Relaxed structures: Bi2Se3

In Bi2Se3, a fraction x of the Bi atoms was replaced by Sb. Every composition used one cell of 10 atoms with 4 of these sites, and the atoms and the lattice relaxed.

Bi2Se3 (C2/m), relaxed in r2SCAN+D3(BJ) (our DFT code):
{"group": "C2/m", "cell": {"a": 7.175, "b": 4.142, "c": 10.057, "beta": 103.74}, "sites": [["Bi", "4i", 0.1007, 0.5, 0.8022], ["Se", "2a", 0, 0, 0], ["Se", "4i", 0.2147, 0, 0.6434]]}

Bi2Se3 (C2/m), relaxed in rVV10 (our DFT code):
{"group": "C2/m", "cell": {"a": 7.331, "b": 4.231, "c": 9.968, "beta": 104.14}, "sites": [["Bi", "4i", 0.0993, 0.5, 0.7972], ["Se", "2a", 0, 0, 0], ["Se", "4i", 0.2116, 0, 0.6334]]}

Bi2Se3 (C2/m), relaxed in r2SCAN+D3(BJ)-ATM+SOC (our DFT code):
{"group": "C2/m", "cell": {"a": 7.198, "b": 4.154, "c": 10.0, "beta": 103.86}, "sites": [["Bi", "4i", 0.1002, 0.5, 0.8008], ["Se", "2a", 0, 0, 0], ["Se", "4i", 0.2134, 0, 0.6397]]}

Bi2Se3 (C2/m), relaxed in optB88-vdW (CP2K):
{"group": "C2/m", "cell": {"a": 7.341, "b": 4.237, "c": 10.058, "beta": 104.04}, "sites": [["Bi", "4i", 0.1, 0.5, 0.799], ["Se", "2a", 0, 0, 0], ["Se", "4i", 0.2129, 0, 0.6369]]}

Bi3SbSe6 (Pm), relaxed in rVV10 (our DFT code):
{"group": "Pm", "cell": {"a": 7.29, "b": 4.205, "c": 9.948, "beta": 104.08}, "sites": [["Bi", "1a", 0.4019, 0, 0.2058], ["Bi", "1a", 0.602, 0, 0.8014], ["Bi", "1b", 0.8984, 0.5, 0.1976], ["Sb", "1b", 0.0946, 0.5, 0.793], ["Se", "1a", 0.2039, 0, 0.6363], ["Se", "1a", 0.7883, 0, 0.3656], ["Se", "1a", 0.9996, 0, 0.9966], ["Se", "1b", 0.2894, 0.5, 0.3695], ["Se", "1b", 0.5003, 0.5, 0.999], ["Se", "1b", 0.7216, 0.5, 0.6352]]}

Bi3SbSe6 (Pm), relaxed in SCAN+rVV10 (VASP):
{"group": "Pm", "cell": {"a": 7.134, "b": 4.113, "c": 10.008, "beta": 103.67}, "sites": [["Bi", "1a", 0.4006, 0, 0.2014], ["Bi", "1a", 0.6031, 0, 0.8046], ["Bi", "1b", 0.8964, 0.5, 0.1924], ["Sb", "1b", 0.0974, 0.5, 0.8002], ["Se", "1a", 0.2055, 0, 0.6448], ["Se", "1a", 0.7858, 0, 0.3577], ["Se", "1a", 0.9997, 0, 0.9961], ["Se", "1b", 0.2861, 0.5, 0.3614], ["Se", "1b", 0.4995, 0.5, 0.9986], ["Se", "1b", 0.7259, 0.5, 0.6429]]}

BiSbSe3 (P2/m), relaxed in rVV10 (our DFT code):
{"group": "P2/m", "cell": {"a": 7.249, "b": 4.178, "c": 9.906, "beta": 104.1}, "sites": [["Bi", "2m", 0.3992, 0, 0.202], ["Sb", "2n", 0.098, 0.5, 0.799], ["Se", "1a", 0, 0, 0], ["Se", "1e", 0.5, 0.5, 0], ["Se", "2m", 0.2041, 0, 0.6374], ["Se", "2n", 0.2795, 0.5, 0.3678]]}

BiSbSe3 (P2/m), relaxed in SCAN+rVV10 (VASP):
{"group": "P2/m", "cell": {"a": 7.091, "b": 4.086, "c": 9.972, "beta": 103.77}, "sites": [["Bi", "2m", 0.3991, 0, 0.1989], ["Sb", "2n", 0.0999, 0.5, 0.8054], ["Se", "1a", 0, 0, 0], ["Se", "1e", 0.5, 0.5, 0], ["Se", "2m", 0.2048, 0, 0.6451], ["Se", "2n", 0.2766, 0.5, 0.3601]]}

BiSbSe3 (P2/m), relaxed in r2SCAN+D3(BJ)-ATM+SOC (our DFT code):
{"group": "P2/m", "cell": {"a": 7.101, "b": 4.087, "c": 9.986, "beta": 103.77}, "sites": [["Bi", "2m", 0.398, 0, 0.1978], ["Sb", "2n", 0.0994, 0.5, 0.8049], ["Se", "1a", 0, 0, 0], ["Se", "1e", 0.5, 0.5, 0], ["Se", "2m", 0.2032, 0, 0.6464], ["Se", "2n", 0.2733, 0.5, 0.3592]]}

BiSbSe3 (P2/m), relaxed in optB88-vdW (CP2K):
{"group": "P2/m", "cell": {"a": 7.25, "b": 4.182, "c": 10.001, "beta": 103.95}, "sites": [["Bi", "2m", 0.3987, 0, 0.2002], ["Sb", "2n", 0.0989, 0.5, 0.8012], ["Se", "1a", 0, 0, 0], ["Se", "1e", 0.5, 0.5, 0], ["Se", "2m", 0.2056, 0, 0.6405], ["Se", "2n", 0.279, 0.5, 0.3642]]}

BiSb3Se6 (Pm), relaxed in SCAN+rVV10 (VASP):
{"group": "Pm", "cell": {"a": 7.047, "b": 4.058, "c": 9.968, "beta": 103.59}, "sites": [["Bi", "1b", 0.8958, 0.5, 0.1912], ["Sb", "1a", 0.4033, 0, 0.1993], ["Sb", "1a", 0.6061, 0, 0.8108], ["Sb", "1b", 0.0986, 0.5, 0.7978], ["Se", "1a", 0.2129, 0, 0.6429], ["Se", "1a", 0.775, 0, 0.3584], ["Se", "1a", 0.9979, 0, 0.9954], ["Se", "1b", 0.2949, 0.5, 0.3573], ["Se", "1b", 0.4984, 0.5, 0.9991], ["Se", "1b", 0.7171, 0.5, 0.6478]]}

Sb2Se3 (C2/m), relaxed in rVV10 (our DFT code):
{"group": "C2/m", "cell": {"a": 7.152, "b": 4.126, "c": 9.852, "beta": 103.95}, "sites": [["Sb", "4i", 0.1002, 0.5, 0.8002], ["Se", "2a", 0, 0, 0], ["Se", "4i", 0.2126, 0, 0.6362]]}

Sb2Se3 (C2/m), relaxed in r2SCAN+D3(BJ)-ATM+SOC (our DFT code):
{"group": "C2/m", "cell": {"a": 6.981, "b": 4.028, "c": 9.985, "beta": 103.46}, "sites": [["Sb", "4i", 0.102, 0.5, 0.8067], ["Se", "2a", 0, 0, 0], ["Se", "4i", 0.216, 0, 0.6477]]}

Sb2Se3 (C2/m), relaxed in optB88-vdW (CP2K):
{"group": "C2/m", "cell": {"a": 7.156, "b": 4.128, "c": 9.919, "beta": 103.88}, "sites": [["Sb", "4i", 0.1006, 0.5, 0.8019], ["Se", "2a", 0, 0, 0], ["Se", "4i", 0.2132, 0, 0.6385]]}
